Relaxed structures: Cd4AsSe2I

Films of Cd4AsSe2I with (100) faces were cut to different thicknesses. Each has the bulk's composition, and bare surfaces. Indices refer to the conventional cell of the ordered crystal (I-42m). The in-plane lattice was held at the bulk's, and all atoms relaxed.

The (100) surface of Cd4AsSe2I (I-42m), 6.2 Å film, relaxed in HSE06:
16
Lattice="12.6489 0 0 0 6.2965 0 0 0 18.8349" pbc="T T F"
Cd 7.941 1.425 7.313
Cd 4.707 4.872 7.313
Se 2.99 0.276 7.783
I 0 3.148 7.797
Se 9.659 6.02 7.783
As 6.324 3.148 8.018
Cd 10.93 1.442 9.409
Cd 4.606 1.706 9.426
Cd 8.043 4.591 9.426
Cd 1.719 4.854 9.409
As 0 0 10.817
I 6.324 0 11.038
Se 9.314 2.872 11.052
Se 3.335 3.424 11.052
Cd 1.617 1.724 11.522
Cd 11.032 4.573 11.522

The (100) surface of Cd4AsSe2I (I-42m), 6.2 Å film, relaxed in PBEsol:
16
Lattice="12.5344 0 0 0 6.2147 0 0 0 18.8349" pbc="T T F"
Cd 7.836 1.35 7.379
Cd 4.698 4.864 7.379
Se 2.93 0.316 7.769
Se 9.604 5.899 7.769
I 0 3.107 7.855
As 6.267 3.107 8.084
Cd 10.784 1.417 9.408
Cd 4.517 1.69 9.427
Cd 8.018 4.524 9.427
Cd 1.75 4.798 9.408
As 0 0 10.751
I 6.267 0 10.98
Se 9.197 2.792 11.066
Se 3.337 3.423 11.066
Cd 1.569 1.757 11.456
Cd 10.965 4.458 11.456

The (100) surface of Cd4AsSe2I (I-42m), 6.2 Å film, relaxed in r2SCAN:
16
Lattice="12.6266 0 0 0 6.2802 0 0 0 18.8349" pbc="T T F"
Cd 7.913 1.388 7.353
Cd 4.713 4.892 7.353
Se 2.971 0.304 7.772
I 0 3.14 7.823
Se 9.656 5.976 7.772
As 6.313 3.14 8.019
Cd 10.894 1.417 9.414
Cd 4.581 1.723 9.421
Cd 8.046 4.557 9.421
Cd 1.732 4.863 9.414
As 0 0 10.816
I 6.313 0 11.012
Se 9.284 2.836 11.063
Se 3.342 3.444 11.063
Cd 1.6 1.752 11.481
Cd 11.027 4.528 11.481

The (100) surface of Cd4AsSe2I (I-42m), 9.3 Å film, relaxed in HSE06:
24
Lattice="12.6489 0 0 0 6.2965 0 0 0 21.9455" pbc="T T F"
Cd 7.943 1.472 7.329
Cd 4.706 4.825 7.329
I 0 3.148 7.622
Se 2.926 0.176 7.728
Se 9.723 6.121 7.728
As 6.324 3.148 8.169
Cd 4.38 1.723 9.301
Cd 8.269 4.574 9.301
Cd 11.189 1.429 9.431
Cd 1.46 4.867 9.431
As 0 0 10.973
I 6.324 0 10.973
Se 2.961 3.148 10.973
Se 9.688 3.148 10.973
Cd 1.46 1.429 12.515
Cd 11.189 4.867 12.515
Cd 8.269 1.723 12.645
Cd 4.38 4.574 12.645
As 6.324 3.148 13.777
Se 9.723 0.176 14.217
Se 2.926 6.121 14.217
I 0 3.148 14.324
Cd 4.706 1.472 14.616
Cd 7.943 4.825 14.616

The (100) surface of Cd4AsSe2I (I-42m), 9.3 Å film, relaxed in PBEsol:
24
Lattice="12.5344 0 0 0 6.2147 0 0 0 21.9455" pbc="T T F"
Cd 7.868 1.438 7.435
Cd 4.666 4.777 7.435
I 0 3.107 7.643
Se 2.861 0.195 7.746
Se 9.673 6.02 7.746
As 6.267 3.107 8.292
Cd 4.317 1.676 9.342
Cd 8.217 4.539 9.342
Cd 11.088 1.411 9.43
Cd 1.446 4.804 9.43
As 0 0 10.973
I 6.267 0 10.973
Se 2.897 3.107 10.973
Se 9.638 3.107 10.973
Cd 1.446 1.411 12.516
Cd 11.088 4.804 12.516
Cd 8.217 1.676 12.604
Cd 4.317 4.539 12.604
As 6.267 3.107 13.653
Se 9.673 0.195 14.2
Se 2.861 6.02 14.2
I 0 3.107 14.303
Cd 4.666 1.438 14.51
Cd 7.868 4.777 14.51

The (100) surface of Cd4AsSe2I (I-42m), 9.3 Å film, relaxed in r2SCAN:
24
Lattice="12.6266 0 0 0 6.2802 0 0 0 21.9455" pbc="T T F"
Cd 7.927 1.46 7.381
Cd 4.7 4.821 7.381
I 0 3.14 7.612
Se 2.904 0.185 7.723
Se 9.722 6.095 7.723
As 6.313 3.14 8.21
Cd 4.357 1.716 9.306
Cd 8.27 4.565 9.306
Cd 11.174 1.422 9.426
Cd 1.453 4.858 9.426
As 0 0 10.973
I 6.313 0 10.973
Se 2.936 3.14 10.973
Se 9.69 3.14 10.973
Cd 1.453 1.422 12.52
Cd 11.174 4.858 12.52
Cd 8.27 1.716 12.639
Cd 4.357 4.565 12.639
As 6.313 3.14 13.735
Se 9.722 0.185 14.222
Se 2.904 6.095 14.222
I 0 3.14 14.333
Cd 4.7 1.46 14.565
Cd 7.927 4.821 14.565

The (100) surface of Cd4AsSe2I (I-42m), 12.4 Å film, relaxed in HSE06:
32
Lattice="12.6489 0 0 0 6.2965 0 0 0 25.0561" pbc="T T F"
Cd 7.958 1.459 7.308
Cd 4.691 4.838 7.308
I 0 3.148 7.615
Se 2.917 0.189 7.743
Se 9.731 6.107 7.743
As 6.324 3.148 8.09
Cd 4.422 1.729 9.294
Cd 8.227 4.568 9.294
Cd 11.181 1.447 9.419
Cd 1.468 4.849 9.419
I 6.324 0 10.919
As 0 0 10.957
Se 9.589 3.07 10.973
Se 3.059 3.227 10.973
Cd 1.706 1.332 12.309
Cd 10.943 4.964 12.309
Cd 8.03 1.816 12.747
Cd 4.619 4.481 12.747
Se 3.265 0.078 14.083
I 0 3.148 14.137
As 6.324 3.148 14.1
Se 9.384 6.218 14.083
Cd 4.856 1.701 15.637
Cd 7.793 4.596 15.637
Cd 10.746 1.42 15.763
Cd 1.903 4.877 15.763
As 0 0 16.967
Se 9.242 2.959 17.313
Se 3.407 3.338 17.313
I 6.324 0 17.441
Cd 1.634 1.69 17.748
Cd 11.015 4.607 17.748

The (100) surface of Cd4AsSe2I (I-42m), 12.4 Å film, relaxed in PBEsol:
32
Lattice="12.5344 0 0 0 6.2147 0 0 0 25.0561" pbc="T T F"
Cd 7.877 1.415 7.432
Cd 4.658 4.799 7.432
I 0 3.107 7.67
Se 2.854 0.217 7.779
Se 9.68 5.998 7.779
As 6.267 3.107 8.229
Cd 11.069 1.423 9.442
Cd 4.35 1.692 9.356
Cd 8.184 4.523 9.356
Cd 1.466 4.792 9.442
I 6.267 0 10.934
As 0 0 10.973
Se 9.52 3.006 11.003
Se 3.014 3.209 11.003
Cd 1.673 1.335 12.325
Cd 10.862 4.88 12.325
Cd 7.94 1.772 12.731
Cd 4.595 4.442 12.731
Se 3.253 0.102 14.053
I 0 3.107 14.122
As 6.267 3.107 14.083
Se 9.281 6.113 14.053
Cd 4.801 1.685 15.615
Cd 7.733 4.53 15.615
Cd 10.618 1.415 15.7
Cd 1.917 4.799 15.7
As 0 0 16.827
Se 9.121 2.891 17.277
Se 3.413 3.324 17.277
I 6.267 0 17.386
Cd 1.61 1.692 17.624
Cd 10.925 4.523 17.624

The (100) surface of Cd4AsSe2I (I-42m), 12.4 Å film, relaxed in r2SCAN:
32
Lattice="12.6266 0 0 0 6.2802 0 0 0 25.0561" pbc="T T F"
Cd 7.939 1.44 7.366
Cd 4.687 4.84 7.366
I 0 3.14 7.613
Se 2.897 0.205 7.745
Se 9.73 6.075 7.745
As 6.313 3.14 8.131
Cd 4.397 1.73 9.308
Cd 8.23 4.551 9.308
Cd 11.164 1.436 9.418
Cd 1.463 4.844 9.418
I 6.313 0 10.923
As 0 0 10.961
Se 9.583 3.044 10.981
Se 3.043 3.236 10.981
Cd 1.7 1.334 12.307
Cd 10.927 4.946 12.307
Cd 8.013 1.806 12.749
Cd 4.613 4.474 12.749
Se 3.27 0.096 14.075
I 0 3.14 14.134
As 6.313 3.14 14.095
Se 9.356 6.184 14.075
Cd 4.85 1.704 15.638
Cd 7.776 4.576 15.638
Cd 10.71 1.41 15.749
Cd 1.917 4.87 15.749
As 0 0 16.925
Se 9.21 2.935 17.311
Se 3.417 3.345 17.311
I 6.313 0 17.443
Cd 1.626 1.7 17.69
Cd 11 4.58 17.69

The (100) surface of Cd4AsSe2I (I-42m), 15.6 Å film, relaxed in HSE06:
40
Lattice="12.6489 0 0 0 6.2965 0 0 0 28.1667" pbc="T T F"
Cd 7.953 1.458 7.281
Cd 4.696 4.839 7.281
I 0 3.148 7.598
Se 2.92 0.186 7.719
Se 9.729 6.11 7.719
As 6.324 3.148 8.07
Cd 4.413 1.733 9.267
Cd 8.236 4.563 9.267
Cd 11.172 1.453 9.403
Cd 1.477 4.844 9.403
As 0 0 10.921
I 6.324 0 10.902
Se 9.58 3.076 10.964
Se 3.069 3.22 10.964
Cd 1.674 1.346 12.302
Cd 10.975 4.951 12.302
Cd 8.024 1.789 12.72
Cd 4.625 4.508 12.72
Se 3.172 0 14.083
Se 9.477 0 14.083
I 0 3.148 14.083
As 6.324 3.148 14.083
Cd 4.625 1.789 15.447
Cd 8.024 4.508 15.447
Cd 10.975 1.346 15.865
Cd 1.674 4.951 15.865
As 0 0 17.246
Se 3.069 3.076 17.203
Se 9.58 3.22 17.203
I 6.324 0 17.265
Cd 1.477 1.453 18.764
Cd 11.172 4.844 18.764
Cd 8.236 1.733 18.9
Cd 4.413 4.563 18.9
As 6.324 3.148 20.096
Se 9.729 0.186 20.448
Se 2.92 6.11 20.448
I 0 3.148 20.569
Cd 4.696 1.458 20.886
Cd 7.953 4.839 20.886

The (100) surface of Cd4AsSe2I (I-42m), 15.6 Å film, relaxed in PBEsol:
40
Lattice="12.5344 0 0 0 6.2147 0 0 0 28.1667" pbc="T T F"
Cd 7.876 1.419 7.423
Cd 4.658 4.795 7.423
I 0 3.107 7.669
Se 2.855 0.21 7.776
Se 9.679 6.005 7.776
As 6.267 3.107 8.228
Cd 4.348 1.69 9.348
Cd 8.186 4.525 9.348
Cd 11.061 1.433 9.447
Cd 1.473 4.782 9.447
I 6.267 0 10.944
As 0 0 10.956
Se 9.511 3.02 11.01
Se 3.024 3.194 11.01
Cd 1.65 1.339 12.336
Cd 10.884 4.876 12.336
Cd 7.945 1.755 12.727
Cd 4.59 4.46 12.727
Se 3.142 0 14.083
Se 9.393 0 14.083
I 0 3.107 14.083
As 6.267 3.107 14.083
Cd 4.59 1.755 15.44
Cd 7.945 4.46 15.44
Cd 10.884 1.339 15.83
Cd 1.65 4.876 15.83
As 0 0 17.211
I 6.267 0 17.223
Se 3.024 3.02 17.156
Se 9.511 3.194 17.156
Cd 1.473 1.433 18.72
Cd 11.061 4.782 18.72
Cd 8.186 1.69 18.819
Cd 4.348 4.525 18.819
As 6.267 3.107 19.938
Se 9.679 0.21 20.39
Se 2.855 6.005 20.39
I 0 3.107 20.498
Cd 4.658 1.419 20.743
Cd 7.876 4.795 20.743

The (100) surface of Cd4AsSe2I (I-42m), 15.6 Å film, relaxed in r2SCAN:
40
Lattice="12.6266 0 0 0 6.2802 0 0 0 28.1667" pbc="T T F"
Cd 7.936 1.441 7.34
Cd 4.69 4.839 7.34
I 0 3.14 7.6
Se 2.898 0.2 7.725
Se 9.729 6.081 7.725
As 6.313 3.14 8.113
Cd 4.39 1.731 9.282
Cd 8.236 4.549 9.282
Cd 11.154 1.444 9.408
Cd 1.472 4.836 9.408
As 0 0 10.929
I 6.313 0 10.91
Se 9.573 3.057 10.975
Se 3.054 3.224 10.975
Cd 1.671 1.342 12.305
Cd 10.955 4.939 12.305
Cd 8.008 1.784 12.724
Cd 4.619 4.496 12.724
Se 3.167 0 14.083
Se 9.459 0 14.083
I 0 3.14 14.083
As 6.313 3.14 14.083
Cd 4.619 1.784 15.442
Cd 8.008 4.496 15.442
Cd 10.955 1.342 15.861
Cd 1.671 4.939 15.861
As 0 0 17.238
Se 3.054 3.057 17.192
Se 9.573 3.224 17.192
I 6.313 0 17.256
Cd 1.472 1.444 18.759
Cd 11.154 4.836 18.759
Cd 8.236 1.731 18.885
Cd 4.39 4.549 18.885
As 6.313 3.14 20.054
Se 9.729 0.2 20.442
Se 2.898 6.081 20.442
I 0 3.14 20.567
Cd 4.69 1.441 20.827
Cd 7.936 4.839 20.827
